K3SbNb2O9 (P4/mmm)

This crystal was built from K3TaNb2O9 (P4mm; itself made from KNbO3 by substitution) by replacing Ta by Sb.

The geometry is from PBE (VASP, 520 eV cutoff) under symmetry constraints. Values from the machine-learned potential SevenNet-0 follow a separate relaxation.

Computing times, on virtual CPUs of a shared server
Method | k-points | One run
PBE (VASP) | 8×8×3 | 3.5 min on 2 CPUs
SevenNet-0 | n/a | under 1 s on 1 CPU
One run is the wall time to compute the 15-atom cell from scratch, at fixed geometry with those k-points, plus any analysis of its bands, orbitals and charges, which differs between methods.

A machine-learned potential finds that this structure, once disturbed, distorts and gains at least 5 meV per atom.

The crystal is tetragonal, P4/mmm (No. 123), with a = 4.027 Å, c = 12.043 Å. Its sites are O 4i (0, 1/2, 0.1656), 2g (0, 0, 0.3330), 1a (0, 0, 0), 2e (0, 1/2, 1/2); K 2h (1/2, 1/2, 0.3333), 1c (1/2, 1/2, 0); Nb 2g (0, 0, 0.1665); Sb 1b (0, 0, 1/2). Nb has 6 O at 2.01 Å; Sb has 6 O at 2.01 Å.

Property | PBE | SevenNet-0
Band gap (eV) | 0.80 | n/a
Formation energy (eV/atom) | −2.206 | −2.169
Volume per atom (Å³) | 13.02 | 13.30
Harmonic-mean electron mass (m_e) | 0.307 | n/a
Harmonic-mean hole mass (m_e) | 1.47 | n/a

In PBE the gap is indirect; the valence edge is mainly O p; the conduction edge is mainly Sb s and O p. Local-orbital LDA in the program SIESTA disagrees on the band gap, giving 0.49 eV.

At 0 K, SevenNet-0 finds it unstable, with imaginary vibration at the zone centre (down to 193i cm⁻¹).